Relaxed structures from a DFT study of Ga on Ta's site in Ta3N5 (Cmcm)

They can include metastable forms and reference structures, such as a clean host or a free molecule. Learned potentials proposed many of the starting structures, and made any amorphous part.

A periodic cell (GaN50Ta29, charge -1, atomic moments summing to 0.7 μB), relaxed in r2SCAN:
80
Lattice="0 -10.2616 0 0 0 10.2984 -9.6807 -5.1308 0" pbc="T T T"
Ta -7.745 -11.634 0.62
Ta -3.874 -11.634 0.612
Ta -9.68 -6.502 0.616
Ta -5.806 -6.505 0.613
Ta -1.93 -6.504 0.62
N -0.003 -7.095 0.742
N -5.807 -12.233 0.757
N -7.747 -7.098 0.758
N -3.878 -7.103 0.755
N -1.942 -1.97 0.757
N -7.753 -9.779 1.225
N -3.889 -9.783 1.219
N -0.008 -9.783 1.233
N -5.807 -4.651 1.221
N -1.934 -4.648 1.225
N -7.739 -12.693 2.563
Ta -0.013 -8.251 2.604
Ta -7.756 -8.246 2.574
Ta -3.886 -8.249 2.571
N -5.813 -7.564 2.566
N -1.953 -7.562 2.561
Ta -5.82 -3.117 2.578
Ta -1.946 -3.116 2.575
N -3.877 -2.431 2.57
N -0.005 -2.437 2.569
N -7.727 -9.778 3.925
N -3.858 -9.786 3.917
N -0.002 -9.756 3.901
N -5.815 -4.652 3.92
N -1.945 -4.645 3.924
N -0.006 -7.001 4.301
N -5.814 -12.243 4.389
N -7.748 -7.095 4.375
N -3.877 -7.112 4.382
N -1.94 -1.968 4.38
Ta -7.768 -11.65 4.536
Ta -3.871 -11.635 4.529
Ta -5.811 -6.503 4.535
Ta -1.925 -6.516 4.534
Ta -0.001 -1.333 4.538
Ta -7.733 -8.899 5.765
Ta -3.813 -8.887 5.762
Ta -5.873 -3.751 5.767
Ta -1.946 -3.764 5.763
N -7.798 -13.413 5.904
Ga -0.002 -8.946 5.866
N -9.678 -8.318 5.899
N -5.789 -8.293 5.906
N -1.884 -8.276 5.899
N -3.887 -3.165 5.906
N -7.729 -10.74 6.38
N -3.844 -10.746 6.37
N -5.843 -5.613 6.37
N -1.969 -5.609 6.377
N -0.003 -0.516 6.382
N -5.816 -12.964 7.713
Ta -7.755 -12.287 7.715
Ta -3.869 -12.288 7.708
N -7.74 -7.841 7.722
N -3.867 -7.841 7.718
Ta -5.802 -7.157 7.709
Ta -1.915 -7.155 7.718
Ta -9.676 -7.116 7.677
N -1.937 -2.702 7.72
N -0.002 -7.789 7.812
N -7.748 -10.742 9.072
N -3.878 -10.748 9.066
N -9.678 -5.605 9.076
N -5.799 -5.616 9.065
N -1.936 -5.612 9.071
N -7.732 -13.425 9.549
N -5.813 -8.287 9.534
N -1.951 -8.295 9.55
N -3.873 -3.162 9.53
N -0.002 -3.157 9.542
Ta -7.758 -8.891 9.668
Ta -3.882 -8.894 9.67
Ta -0.005 -8.871 9.662
Ta -5.811 -3.766 9.677
Ta -1.938 -3.761 9.671

A periodic cell (GaN50Ta29, charge +1, atomic moments summing to 0.7 μB), relaxed in r2SCAN:
80
Lattice="0 -10.2616 0 0 0 10.2984 -9.6807 -5.1308 0" pbc="T T T"
Ta -7.714 -11.632 0.602
Ta -3.862 -11.616 0.632
Ta -9.675 -6.63 0.588
Ta -5.807 -6.49 0.626
Ta -1.955 -6.503 0.607
N -9.68 -12.355 0.69
N -5.803 -12.214 0.758
N -7.735 -7.096 0.789
N -3.874 -7.088 0.759
N -1.943 -1.968 0.784
N -7.768 -9.788 1.215
N -3.873 -9.763 1.234
N -1.916 -4.656 1.214
N -5.811 -4.633 1.229
N -9.679 -15.162 1.847
N -7.745 -12.619 2.577
Ta -7.755 -8.276 2.583
Ta -3.89 -8.225 2.583
Ta -0.004 -8.097 2.604
N -5.796 -7.568 2.577
N -1.935 -7.474 2.576
Ta -5.808 -3.096 2.583
Ta -1.94 -3.145 2.578
N -0.001 -2.552 2.563
N -3.885 -2.435 2.578
N -9.678 -15.163 3.218
N -7.784 -9.796 3.947
N -3.858 -9.769 3.921
N -1.887 -4.662 3.945
N -5.813 -4.635 3.923
N -5.813 -12.218 4.399
N -7.737 -7.089 4.356
N -3.868 -7.09 4.396
N -1.939 -1.961 4.363
Ta -3.865 -11.622 4.526
N -0.002 -7.253 4.476
Ta -5.81 -6.488 4.533
Ta -7.741 -11.663 4.566
Ta -9.677 -6.577 4.589
Ta -1.938 -6.529 4.562
Ta -7.726 -8.886 5.761
Ta -3.848 -8.884 5.764
Ta -5.823 -3.753 5.767
Ta -1.951 -3.755 5.758
N -5.816 -8.274 5.917
N -9.676 -8.217 5.885
N -3.856 -3.149 5.916
Ga -9.678 -13.869 5.988
N -7.718 -13.409 5.958
N -1.956 -8.276 5.961
N -9.676 -5.522 6.239
N -7.699 -10.717 6.392
N -3.849 -10.734 6.368
N -5.825 -5.603 6.372
N -1.993 -5.587 6.391
N -5.755 -12.918 7.732
Ta -7.63 -12.253 7.7
Ta -3.823 -12.243 7.719
N -7.788 -7.773 7.727
N -3.918 -7.8 7.741
Ta -5.84 -7.118 7.718
Ta -2.036 -7.122 7.701
Ta -9.671 -6.982 7.682
N -1.883 -2.634 7.726
N 0.001 -7.753 7.763
N -7.723 -10.728 9.071
N -3.867 -10.732 9.083
N -5.796 -5.601 9.082
N -1.952 -5.597 9.072
N -9.679 -5.519 9.213
N -7.706 -13.421 9.524
Ta -0.004 -8.699 9.457
N -5.832 -8.277 9.54
N -1.971 -8.288 9.525
N -3.848 -3.149 9.537
N -9.678 -8.225 9.552
Ta -7.746 -8.889 9.672
Ta -3.904 -8.885 9.685
Ta -5.782 -3.756 9.686
Ta -1.943 -3.757 9.67

A periodic cell (GaN100Ta59, charge -2), relaxed in r2SCAN:
160
Lattice="5.8084 -5.1308 10.2984 5.8084 -5.1308 -10.2984 13.553 5.1308 0" pbc="T T T"
Ta 15.49 -1.362 -9.685
N 13.553 -1.963 -9.543
N 5.803 -4.647 -9.092
Ta 9.672 -3.108 -7.724
Ta 13.549 -3.101 -7.726
N 11.616 -2.418 -7.728
N 15.487 -2.423 -7.727
N 5.807 -4.619 -6.396
N 9.656 -4.644 -6.38
N 13.539 -4.641 -6.378
N 15.511 0.485 -6.379
N 9.672 -1.978 -5.91
N 13.55 -1.963 -5.909
N 17.427 -1.965 -5.917
N 21.29 -1.965 -5.918
Ta 9.668 -6.488 -5.765
Ta 7.711 -1.38 -5.759
Ta 11.603 -1.375 -5.765
Ta 15.495 -1.36 -5.765
Ta 19.359 -1.303 -5.765
Ga 5.809 -3.842 -4.473
Ta 13.535 -3.751 -4.534
Ta 17.428 -3.752 -4.536
Ta 9.608 -3.746 -4.532
Ta 15.565 1.384 -4.534
N 11.595 -3.161 -4.393
N 15.482 -3.157 -4.393
N 19.359 -3.187 -4.397
N 3.941 -3.14 -4.399
N 7.678 -3.14 -4.399
N 13.576 1.964 -4.394
N 9.636 -5.606 -3.926
N 13.544 -5.605 -3.926
N 7.752 -0.475 -3.914
N 11.617 -0.481 -3.924
N 15.53 -0.476 -3.926
N 19.363 -0.537 -3.912
N 11.613 -7.821 -2.58
Ta 9.674 -7.143 -2.578
Ta 13.553 -7.144 -2.575
N 9.667 -2.709 -2.585
N 13.55 -2.696 -2.581
N 17.423 -2.707 -2.577
N 21.296 -2.707 -2.577
Ta 3.908 -2.022 -2.582
Ta 7.72 -2.022 -2.583
Ta 11.607 -2.028 -2.587
Ta 15.496 -2.016 -2.584
Ta 19.362 -1.987 -2.62
N 11.626 2.43 -2.58
N 15.507 2.42 -2.585
Ta 13.573 3.103 -2.585
N 5.811 -2.645 -2.47
N 9.678 -5.61 -1.228
N 13.556 -5.608 -1.229
N 17.429 -5.608 -1.23
N 21.3 -5.611 -1.23
N 3.874 -0.477 -1.222
N 7.746 -0.476 -1.22
N 11.611 -0.485 -1.232
N 15.491 -0.482 -1.23
N 19.362 -0.478 -1.216
N 9.678 -8.288 -0.765
N 13.553 -8.289 -0.767
N 11.615 -3.156 -0.766
N 15.487 -3.156 -0.764
N 9.684 1.971 -0.767
N 13.557 1.968 -0.769
N 3.866 -3.158 -0.745
N 7.754 -3.157 -0.743
N 19.359 -3.161 -0.745
Ta 11.613 -8.892 -0.616
Ta 9.677 -3.761 -0.617
Ta 13.554 -3.758 -0.62
Ta 17.435 -3.752 -0.625
Ta 21.285 -3.752 -0.625
Ta 5.81 -3.75 -0.637
Ta 7.746 1.371 -0.622
Ta 11.621 1.366 -0.624
Ta 15.495 1.37 -0.621
Ta 9.688 -6.506 0.623
Ta 13.542 -6.504 0.623
Ta 17.422 -6.493 0.613
Ta 3.872 -1.364 0.616
Ta 7.747 -1.364 0.617
Ta 11.616 -1.366 0.615
Ta 15.488 -1.366 0.615
Ta 19.362 -1.354 0.614
Ta 13.553 3.769 0.611
N 11.616 -7.092 0.742
N 15.491 -7.096 0.752
N 5.809 -1.959 0.765
N 9.683 -1.963 0.765
N 13.553 -1.966 0.76
N 17.424 -1.966 0.761
N 21.294 -1.968 0.756
N 11.616 3.162 0.753
N 15.487 3.165 0.76
N 5.806 -4.642 1.241
N 9.684 -4.648 1.224
N 13.547 -4.647 1.222
N 17.421 -4.644 1.225
N 21.294 -4.647 1.224
N 3.872 0.489 1.225
N 7.748 0.492 1.226
N 11.621 0.487 1.221
N 15.483 0.485 1.223
Ta 11.612 -8.254 2.62
N 9.671 -7.564 2.561
N 13.562 -7.561 2.559
Ta 5.802 -3.113 2.57
Ta 9.674 -3.116 2.581
Ta 13.552 -3.116 2.581
Ta 17.425 -3.111 2.574
Ta 21.299 -3.112 2.573
N 3.869 -2.428 2.574
N 7.743 -2.425 2.577
N 11.616 -2.432 2.574
N 15.489 -2.427 2.574
N 19.36 -2.429 2.577
Ta 11.62 2.028 2.575
Ta 15.477 2.027 2.576
N 13.549 2.696 2.561
N 5.816 -4.648 3.929
N 9.652 -4.634 3.928
N 13.58 -4.635 3.927
N 17.424 -4.649 3.924
N 11.611 0.484 3.918
N 15.496 0.483 3.919
N 11.616 -6.954 4.268
N 5.8 -1.962 4.39
N 9.677 -1.954 4.386
N 13.556 -1.955 4.386
N 17.433 -1.969 4.389
N 21.307 -1.98 4.389
Ta 9.713 -6.509 4.541
Ta 7.735 -1.361 4.53
Ta 11.615 -1.365 4.528
Ta 15.495 -1.366 4.53
Ta 19.377 -1.375 4.534
Ta 5.809 -3.76 5.765
Ta 9.679 -3.767 5.758
Ta 13.562 -3.767 5.758
Ta 17.446 -3.758 5.764
Ta 15.482 1.376 5.763
N 3.873 -3.157 5.906
N 7.745 -3.153 5.909
N 11.619 -3.162 5.908
N 15.498 -3.159 5.909
N 9.678 -5.606 6.385
N 11.612 -0.479 6.368
N 15.499 -0.48 6.37
N 19.372 -0.482 6.375
N 9.681 -2.688 7.722
N 13.559 -2.69 7.721
Ta 11.622 -2.015 7.717
Ta 15.498 -2.016 7.718
N 19.369 -0.484 9.059
N 11.618 -3.157 9.531
Ta 9.68 -3.76 9.678

A periodic cell (GaN100Ta59), relaxed in r2SCAN:
160
Lattice="5.8084 -5.1308 10.2984 5.8084 -5.1308 -10.2984 13.553 5.1308 0" pbc="T T T"
Ta 15.49 -1.37 -9.674
N 13.559 -1.981 -9.534
N 5.804 -4.63 -8.922
Ta 9.695 -3.127 -7.72
Ta 13.542 -3.132 -7.718
N 11.621 -2.437 -7.72
N 15.47 -2.45 -7.729
N 9.67 -4.66 -6.37
N 13.538 -4.663 -6.364
N 15.495 0.471 -6.373
N 17.383 -2.053 -5.917
N 21.346 -2.053 -5.919
N 9.687 -1.974 -5.918
N 13.551 -1.984 -5.905
Ta 9.694 -6.512 -5.756
Ta 7.761 -1.394 -5.751
Ta 11.622 -1.382 -5.756
Ta 15.48 -1.384 -5.76
Ta 19.364 -1.703 -5.745
N 5.807 -5.009 -5.161
Ta 9.649 -3.764 -4.526
Ta 13.53 -3.781 -4.522
Ta 17.375 -3.821 -4.504
Ta 15.519 1.367 -4.531
Ga 5.807 -3.3 -4.433
N 19.366 -3.309 -4.424
N 11.607 -3.163 -4.38
N 15.462 -3.183 -4.383
N 3.821 -3.098 -4.355
N 7.791 -3.097 -4.358
N 13.561 1.972 -4.36
N 19.366 -0.623 -3.979
N 9.667 -5.63 -3.92
N 13.532 -5.632 -3.912
N 7.752 -0.479 -3.913
N 11.636 -0.494 -3.914
N 15.512 -0.496 -3.926
Ta 9.672 -7.152 -2.569
Ta 13.562 -7.162 -2.561
N 13.556 -2.719 -2.566
N 17.41 -2.731 -2.589
N 21.319 -2.733 -2.582
Ta 3.831 -2.022 -2.557
Ta 7.785 -2.02 -2.56
Ta 11.633 -2.027 -2.57
Ta 15.501 -2.018 -2.58
Ta 19.364 -1.952 -2.634
N 11.626 2.404 -2.553
Ta 13.548 3.107 -2.557
N 11.62 -7.868 -2.53
N 9.704 -2.708 -2.544
N 5.805 -2.645 -2.531
N 15.461 2.423 -2.533
N 9.668 -5.61 -1.226
N 13.579 -5.614 -1.225
N 17.441 -5.631 -1.225
N 21.301 -5.633 -1.224
N 3.834 -0.484 -1.213
N 7.786 -0.485 -1.212
N 11.639 -0.492 -1.216
N 15.473 -0.483 -1.223
N 19.349 -0.479 -1.228
N 7.749 -3.164 -0.752
N 15.498 -3.159 -0.76
N 19.359 -3.172 -0.781
N 9.677 -8.293 -0.734
N 13.549 -8.293 -0.727
Ta 5.806 -3.748 -0.657
N 3.86 -3.163 -0.744
N 11.628 -3.173 -0.744
N 9.691 1.958 -0.742
N 13.548 1.996 -0.703
Ta 11.609 -8.886 -0.64
Ta 9.686 -3.754 -0.615
Ta 13.568 -3.754 -0.621
Ta 17.445 -3.765 -0.643
Ta 21.273 -3.771 -0.647
Ta 7.753 1.359 -0.608
Ta 11.622 1.354 -0.603
Ta 15.481 1.361 -0.604
Ta 9.597 -6.482 0.604
Ta 13.631 -6.478 0.61
Ta 17.451 -6.494 0.617
Ta 3.877 -1.375 0.628
Ta 7.747 -1.377 0.625
Ta 11.62 -1.394 0.623
Ta 15.491 -1.39 0.612
Ta 19.336 -1.362 0.604
N 21.264 -1.973 0.745
Ta 13.551 3.75 0.683
N 15.517 -7.1 0.756
N 11.614 -7.033 0.761
N 5.813 -1.976 0.754
N 9.685 -1.984 0.769
N 13.558 -1.984 0.77
N 17.423 -1.988 0.757
N 11.616 3.159 0.795
N 15.488 3.162 0.795
N 5.801 -4.653 1.222
N 9.641 -4.653 1.233
N 17.44 -4.654 1.224
N 21.283 -4.651 1.219
N 13.595 -4.649 1.23
N 3.888 0.478 1.231
N 7.736 0.472 1.237
N 11.601 0.457 1.231
N 15.508 0.459 1.23
Ta 11.611 -8.084 2.393
N 9.646 -7.557 2.549
N 13.58 -7.558 2.553
Ta 5.818 -3.139 2.561
Ta 9.674 -3.126 2.588
Ta 13.559 -3.125 2.591
Ta 17.429 -3.134 2.574
Ta 21.273 -3.131 2.568
N 11.619 -2.457 2.582
N 3.896 -2.45 2.564
N 7.744 -2.438 2.577
N 15.498 -2.445 2.58
N 19.354 -2.434 2.577
Ta 11.567 1.973 2.579
Ta 15.538 1.972 2.576
N 13.555 2.623 2.584
N 5.818 -4.668 3.937
N 9.682 -4.663 3.93
N 13.55 -4.661 3.928
N 17.438 -4.663 3.931
N 11.557 0.436 3.929
N 15.557 0.436 3.931
N 11.613 -7.158 4.33
N 5.811 -1.989 4.392
N 9.672 -1.985 4.393
N 13.557 -1.976 4.395
N 17.435 -1.999 4.399
N 21.287 -1.98 4.38
Ta 9.657 -6.526 4.548
Ta 7.739 -1.382 4.54
Ta 11.61 -1.402 4.532
Ta 15.501 -1.404 4.533
Ta 19.358 -1.391 4.55
Ta 5.824 -3.784 5.764
Ta 9.683 -3.778 5.766
Ta 13.559 -3.778 5.767
Ta 17.44 -3.776 5.774
Ta 15.544 1.308 5.794
N 3.904 -3.178 5.927
N 7.745 -3.167 5.928
N 11.617 -3.189 5.924
N 15.5 -3.19 5.924
N 9.667 -5.611 6.386
N 11.591 -0.526 6.387
N 15.525 -0.526 6.39
N 19.363 -0.495 6.406
N 9.677 -2.714 7.74
N 13.559 -2.716 7.735
Ta 15.497 -2.052 7.739
Ta 11.622 -2.05 7.738
N 19.353 -0.479 9.149
N 11.622 -3.184 9.546
Ta 9.683 -3.771 9.683

A periodic cell (GaN100Ta59, charge -1, atomic moments summing to 0.7 μB), relaxed in r2SCAN:
160
Lattice="5.8084 -5.1308 10.2984 5.8084 -5.1308 -10.2984 13.553 5.1308 0" pbc="T T T"
Ta 15.486 -1.363 -9.685
N 13.552 -1.964 -9.541
N 5.801 -4.65 -9.066
Ta 9.673 -3.109 -7.724
Ta 13.545 -3.104 -7.725
N 11.613 -2.417 -7.726
N 15.484 -2.425 -7.727
N 5.809 -4.631 -6.408
N 9.66 -4.644 -6.379
N 13.54 -4.642 -6.376
N 15.504 0.485 -6.38
N 9.671 -1.977 -5.907
N 13.549 -1.964 -5.908
N 17.42 -1.972 -5.917
N 21.296 -1.972 -5.918
Ta 9.671 -6.489 -5.767
Ta 7.722 -1.383 -5.757
Ta 11.606 -1.373 -5.764
Ta 15.49 -1.361 -5.768
Ta 19.358 -1.35 -5.759
Ta 13.533 -3.754 -4.532
Ta 17.419 -3.755 -4.534
Ta 9.614 -3.75 -4.53
Ta 15.557 1.38 -4.532
Ga 5.808 -3.8 -4.411
N 11.597 -3.159 -4.392
N 15.482 -3.16 -4.392
N 19.36 -3.159 -4.405
N 3.926 -3.141 -4.395
N 7.691 -3.142 -4.394
N 13.572 1.97 -4.388
N 9.645 -5.609 -3.925
N 13.54 -5.608 -3.924
N 7.759 -0.476 -3.913
N 11.619 -0.479 -3.923
N 15.523 -0.478 -3.927
N 19.359 -0.506 -3.929
N 11.614 -7.833 -2.568
Ta 9.675 -7.142 -2.576
Ta 13.556 -7.145 -2.573
N 9.67 -2.708 -2.582
N 13.551 -2.697 -2.579
N 17.424 -2.699 -2.581
N 21.295 -2.699 -2.58
Ta 3.894 -2.019 -2.579
Ta 7.73 -2.02 -2.58
Ta 11.61 -2.025 -2.586
Ta 15.494 -2.013 -2.583
Ta 19.36 -1.975 -2.617
N 11.624 2.432 -2.577
N 15.501 2.422 -2.58
Ta 13.568 3.109 -2.582
N 5.809 -2.656 -2.485
N 9.678 -5.608 -1.227
N 13.556 -5.608 -1.229
N 17.426 -5.607 -1.23
N 21.298 -5.609 -1.23
N 3.875 -0.477 -1.221
N 7.747 -0.477 -1.219
N 11.611 -0.482 -1.231
N 15.488 -0.481 -1.229
N 19.362 -0.467 -1.228
N 9.675 -8.289 -0.762
N 13.554 -8.289 -0.761
N 11.616 -3.154 -0.764
N 15.489 -3.155 -0.764
N 19.358 -3.147 -0.767
N 9.683 1.972 -0.765
N 13.554 1.978 -0.762
N 3.863 -3.156 -0.745
N 7.754 -3.155 -0.743
Ta 11.614 -8.882 -0.613
Ta 9.679 -3.758 -0.617
Ta 13.552 -3.757 -0.62
Ta 17.429 -3.752 -0.627
Ta 21.287 -3.751 -0.627
Ta 5.81 -3.739 -0.639
Ta 7.745 1.371 -0.62
Ta 11.617 1.368 -0.623
Ta 15.493 1.371 -0.619
Ta 9.681 -6.502 0.621
Ta 13.549 -6.5 0.621
Ta 17.424 -6.491 0.614
Ta 3.871 -1.365 0.618
Ta 7.748 -1.364 0.619
Ta 11.617 -1.364 0.614
Ta 15.486 -1.365 0.616
Ta 19.36 -1.354 0.616
Ta 13.55 3.759 0.616
N 11.615 -7.095 0.747
N 15.492 -7.095 0.753
N 5.808 -1.962 0.765
N 9.684 -1.963 0.766
N 13.552 -1.967 0.76
N 17.423 -1.965 0.759
N 21.291 -1.966 0.752
N 11.613 3.163 0.757
N 15.487 3.164 0.763
N 5.806 -4.644 1.237
N 9.683 -4.648 1.225
N 13.55 -4.646 1.222
N 17.431 -4.64 1.223
N 21.283 -4.643 1.221
N 3.873 0.489 1.227
N 7.744 0.49 1.228
N 11.622 0.487 1.223
N 15.482 0.485 1.225
Ta 11.613 -8.236 2.607
N 9.666 -7.552 2.561
N 13.562 -7.551 2.561
Ta 5.804 -3.115 2.571
Ta 9.677 -3.114 2.579
Ta 13.549 -3.115 2.579
Ta 17.423 -3.109 2.574
Ta 21.296 -3.11 2.572
N 3.87 -2.43 2.575
N 7.743 -2.429 2.577
N 11.617 -2.432 2.576
N 15.489 -2.428 2.575
N 19.359 -2.418 2.573
Ta 11.611 2.026 2.575
Ta 15.483 2.025 2.575
N 13.548 2.71 2.57
N 5.814 -4.65 3.93
N 9.675 -4.64 3.929
N 13.558 -4.642 3.928
N 17.424 -4.647 3.924
N 11.61 0.484 3.919
N 15.494 0.483 3.921
N 11.614 -7.012 4.298
N 5.801 -1.966 4.39
N 9.677 -1.957 4.387
N 13.555 -1.96 4.387
N 17.431 -1.968 4.39
N 21.304 -1.979 4.39
Ta 9.697 -6.513 4.54
Ta 7.737 -1.363 4.53
Ta 11.616 -1.366 4.529
Ta 15.492 -1.368 4.53
Ta 19.37 -1.376 4.539
Ta 5.811 -3.757 5.764
Ta 9.681 -3.765 5.762
Ta 13.56 -3.767 5.762
Ta 17.442 -3.758 5.766
Ta 15.49 1.375 5.765
N 3.874 -3.16 5.91
N 7.745 -3.154 5.91
N 11.619 -3.162 5.91
N 15.496 -3.158 5.908
N 9.664 -5.607 6.384
N 11.618 -0.478 6.37
N 15.492 -0.478 6.372
N 19.37 -0.48 6.38
N 9.682 -2.691 7.723
N 13.558 -2.692 7.722
Ta 11.623 -2.015 7.721
Ta 15.496 -2.016 7.72
N 19.366 -0.475 9.072
N 11.618 -3.156 9.533
Ta 9.682 -3.759 9.68

A periodic cell (GaN100Ta59, charge +1, atomic moments summing to 0.7 μB), relaxed in r2SCAN:
160
Lattice="5.8084 -5.1308 10.2984 5.8084 -5.1308 -10.2984 13.553 5.1308 0" pbc="T T T"
Ta 15.473 -1.352 -9.677
N 13.544 -1.957 -9.539
N 5.801 -4.92 -8.453
Ta 9.682 -3.085 -7.724
Ta 13.545 -3.102 -7.729
N 11.603 -2.409 -7.725
N 15.464 -2.412 -7.729
N 5.803 -4.921 -7.1
N 9.674 -4.631 -6.39
N 13.545 -4.642 -6.384
N 15.499 0.506 -6.38
N 21.315 -1.969 -5.952
N 9.668 -1.962 -5.9
N 13.546 -1.961 -5.911
N 17.407 -1.97 -5.947
Ta 9.688 -6.483 -5.802
N 5.806 -2.141 -5.828
Ta 11.617 -1.361 -5.76
Ta 15.483 -1.351 -5.785
Ta 19.359 -1.467 -5.727
Ta 7.735 -1.407 -5.722
Ta 17.402 -3.764 -4.548
Ta 9.649 -3.746 -4.533
Ta 13.543 -3.749 -4.544
N 19.362 -3.12 -4.464
Ta 15.526 1.377 -4.519
N 15.488 -3.159 -4.403
N 11.617 -3.145 -4.393
Ga 5.81 -3.637 -4.252
N 3.855 -3.158 -4.33
N 7.761 -3.155 -4.342
N 13.558 2.015 -4.349
N 19.354 -0.418 -4.109
N 9.66 -5.61 -3.948
N 13.578 -5.606 -3.941
N 7.779 -0.476 -3.902
N 11.63 -0.47 -3.92
N 15.485 -0.481 -3.934
N 11.617 -7.805 -2.587
Ta 9.602 -7.105 -2.615
Ta 13.635 -7.117 -2.607
N 9.709 -2.695 -2.558
N 13.566 -2.708 -2.579
N 17.441 -2.666 -2.612
N 21.262 -2.641 -2.624
Ta 3.847 -2.008 -2.56
Ta 7.786 -2.017 -2.563
Ta 11.636 -2.018 -2.583
Ta 15.497 -2.007 -2.592
Ta 19.342 -1.9 -2.631
N 11.624 2.457 -2.555
Ta 13.546 3.164 -2.585
N 5.815 -2.646 -2.491
N 15.46 2.47 -2.535
N 19.361 -0.434 -1.27
N 9.674 -5.605 -1.238
N 13.579 -5.609 -1.237
N 17.443 -5.598 -1.233
N 21.267 -5.602 -1.229
N 3.883 -0.471 -1.209
N 7.778 -0.475 -1.21
N 11.628 -0.484 -1.23
N 15.485 -0.479 -1.236
Ta 11.611 -8.733 -0.862
N 9.644 -8.295 -0.805
N 13.575 -8.298 -0.791
N 11.64 -3.158 -0.76
N 15.508 -3.153 -0.773
N 19.361 -3.114 -0.819
N 9.675 1.982 -0.761
Ta 5.823 -3.698 -0.65
N 3.864 -3.151 -0.743
N 7.776 -3.153 -0.74
N 13.544 1.991 -0.715
Ta 9.705 -3.755 -0.616
Ta 13.57 -3.757 -0.624
Ta 17.447 -3.742 -0.636
Ta 21.267 -3.749 -0.635
Ta 7.745 1.371 -0.617
Ta 11.587 1.355 -0.621
Ta 15.509 1.361 -0.62
Ta 9.662 -6.509 0.593
Ta 13.571 -6.509 0.597
Ta 17.431 -6.478 0.608
Ta 3.88 -1.355 0.632
Ta 7.771 -1.361 0.626
Ta 11.632 -1.38 0.616
Ta 15.496 -1.379 0.611
Ta 19.359 -1.339 0.585
Ta 13.545 3.607 0.594
N 11.613 -7.248 0.676
N 21.294 -1.951 0.743
N 15.488 -7.081 0.751
N 5.826 -1.959 0.755
N 9.701 -1.982 0.771
N 13.567 -1.984 0.765
N 17.44 -1.96 0.754
N 11.587 3.161 0.773
N 15.507 3.166 0.777
N 9.728 -4.671 1.222
N 13.534 -4.667 1.218
N 5.812 -4.642 1.222
N 17.45 -4.627 1.213
N 21.289 -4.618 1.213
N 3.868 0.506 1.229
N 7.747 0.493 1.229
N 11.585 0.472 1.212
N 15.515 0.471 1.212
Ta 5.821 -3.118 2.546
N 13.549 2.551 2.541
Ta 11.613 -8.119 2.599
N 9.68 -7.49 2.567
N 13.547 -7.492 2.567
Ta 9.701 -3.137 2.577
Ta 13.557 -3.139 2.58
Ta 17.437 -3.107 2.571
Ta 21.291 -3.087 2.573
N 3.9 -2.422 2.567
N 7.762 -2.446 2.573
N 11.632 -2.445 2.575
N 15.501 -2.446 2.573
N 19.376 -2.398 2.578
Ta 11.595 1.998 2.568
Ta 15.501 1.999 2.564
N 5.821 -4.657 3.928
N 9.741 -4.676 3.931
N 13.505 -4.673 3.933
N 17.438 -4.635 3.928
N 11.588 0.472 3.92
N 15.521 0.472 3.919
N 5.819 -1.965 4.386
N 9.691 -1.978 4.378
N 13.564 -1.975 4.381
N 17.438 -1.965 4.391
N 21.31 -1.965 4.406
Ta 7.755 -1.363 4.509
Ta 11.625 -1.379 4.525
Ta 15.495 -1.382 4.527
Ta 19.367 -1.383 4.547
Ta 9.69 -6.539 4.577
Ta 9.698 -3.772 5.747
Ta 5.822 -3.744 5.708
Ta 15.511 1.363 5.741
Ta 13.561 -3.772 5.76
Ta 17.436 -3.752 5.771
N 3.879 -3.163 5.906
N 7.755 -3.16 5.909
N 11.628 -3.161 5.911
N 15.5 -3.154 5.91
N 9.658 -5.603 6.396
N 11.639 -0.475 6.367
N 15.486 -0.472 6.371
N 19.365 -0.449 6.412
N 9.706 -2.67 7.712
N 13.563 -2.695 7.72
Ta 11.649 -2.002 7.719
Ta 15.49 -2.004 7.724
N 19.351 -0.413 9.248
N 11.623 -3.146 9.533
Ta 9.698 -3.757 9.68

A periodic cell (GaN50Ta29, charge +1, net moment 1 μB), relaxed in HSE06:
80
Lattice="0 -10.2616 0 0 0 10.2984 -9.6807 -5.1308 0" pbc="T T T"
Ta -7.713 -11.639 0.601
Ta -3.862 -11.619 0.63
Ta -9.674 -6.652 0.583
Ta -5.807 -6.489 0.623
Ta -1.957 -6.508 0.604
N 0 -7.231 0.69
N -5.802 -12.225 0.762
N -7.73 -7.107 0.792
N -3.876 -7.097 0.762
N -1.947 -1.979 0.788
N -7.753 -9.792 1.207
N -3.871 -9.765 1.225
N -1.931 -4.659 1.208
N -5.812 -4.633 1.224
N -9.68 -15.16 1.851
N -7.743 -12.617 2.578
Ta -7.751 -8.285 2.58
Ta -3.89 -8.229 2.582
Ta -0.004 -8.109 2.6
N -5.791 -7.57 2.577
N -1.935 -7.472 2.576
Ta -1.944 -3.153 2.578
Ta -5.807 -3.099 2.586
N 0 -2.563 2.551
N -3.888 -2.437 2.58
N -9.679 -15.168 3.192
N -3.856 -9.768 3.929
N -5.815 -4.637 3.933
N -7.772 -9.796 3.953
N -1.902 -4.663 3.952
N -5.811 -12.228 4.398
N -7.735 -7.104 4.352
N -3.868 -7.101 4.394
N -1.942 -1.973 4.357
Ta -3.865 -11.621 4.53
N -0.001 -7.259 4.469
Ta -5.809 -6.492 4.535
Ta -7.74 -11.667 4.57
Ta -9.678 -6.593 4.59
Ta -1.936 -6.535 4.564
Ta -7.721 -8.887 5.755
Ta -3.852 -8.88 5.76
Ta -1.956 -3.753 5.752
Ta -5.821 -3.745 5.765
N -5.82 -8.266 5.922
N -9.675 -8.202 5.886
N -3.852 -3.138 5.922
Ga -9.679 -13.872 5.998
N -7.707 -13.391 5.965
N -1.97 -8.259 5.966
N -9.676 -5.532 6.224
N -7.707 -10.716 6.386
N -3.851 -10.732 6.362
N -5.824 -5.599 6.362
N -1.979 -5.584 6.383
N -5.753 -12.908 7.734
Ta -7.622 -12.248 7.702
Ta -3.819 -12.233 7.721
N -7.791 -7.765 7.729
N -3.922 -7.786 7.74
Ta -5.845 -7.107 7.717
Ta -2.045 -7.114 7.701
Ta -9.672 -6.979 7.688
N -1.882 -2.626 7.728
N -0.001 -7.766 7.766
N -7.723 -10.723 9.081
N -3.865 -10.727 9.093
N -5.801 -5.599 9.089
N -1.953 -5.592 9.079
N -9.679 -5.516 9.221
N -7.702 -13.406 9.518
Ta -0.003 -8.699 9.457
N -5.83 -8.268 9.534
N -1.973 -8.273 9.519
N -3.849 -3.142 9.533
N -9.679 -8.218 9.556
Ta -7.738 -8.887 9.677
Ta -3.9 -8.879 9.69
Ta -5.785 -3.754 9.692
Ta -1.951 -3.757 9.677
